Relaxed structures: SiO2

In SiO2, every Si atom was replaced by Ti, Ge or Sn. Each began in the structure of SiO2, and the atoms and the lattice relaxed within its symmetry.

SiO2 (P3221), relaxed in rSCAN (GPAW):
{"group": "P3_221", "cell": {"a": 4.912, "c": 5.418}, "sites": [["O", "6c", 0.1375, 0.7259, 0.553], ["Si", "3a", 0, 0.4662, "1/3"]]}

SiO2 (P3221), relaxed in LDA+U (SIESTA):
{"group": "P3_221", "cell": {"a": 4.763, "c": 5.318}, "sites": [["O", "6c", 0.1143, 0.7102, 0.5656], ["Si", "3a", 0, 0.4569, "1/3"]]}

TiO2 (P3221), relaxed in LDA+U (SIESTA):
{"group": "P3_221", "cell": {"a": 5.356, "c": 5.834}, "sites": [["O", "6c", 0.1043, 0.6964, 0.5726], ["Ti", "3a", 0, 0.4453, "1/3"]]}

GeO2 (P3221), relaxed in PBEsol (VASP):
{"group": "P3_221", "cell": {"a": 4.987, "c": 5.691}, "sites": [["Ge", "3a", 0, 0.4508, "1/3"], ["O", "6c", 0.0896, 0.6952, 0.5787]]}

GeO2 (P3221), relaxed in rSCAN (GPAW):
{"group": "P3_221", "cell": {"a": 4.968, "c": 5.68}, "sites": [["Ge", "3a", 0, 0.449, "1/3"], ["O", "6c", 0.0861, 0.6929, 0.5797]]}

GeO2 (P3221), relaxed in LDA+U (SIESTA):
{"group": "P3_221", "cell": {"a": 4.834, "c": 5.626}, "sites": [["Ge", "3a", 0, 0.442, "1/3"], ["O", "6c", 0.065, 0.6813, 0.5873]]}

SnO2 (P3221), relaxed in LDA+U (SIESTA):
{"group": "P3_221", "cell": {"a": 4.968, "c": 6.062}, "sites": [["O", "6c", 0.0039, 0.6523, 0.0725], ["Sn", "3a", 0, 0.4089, "1/3"]]}
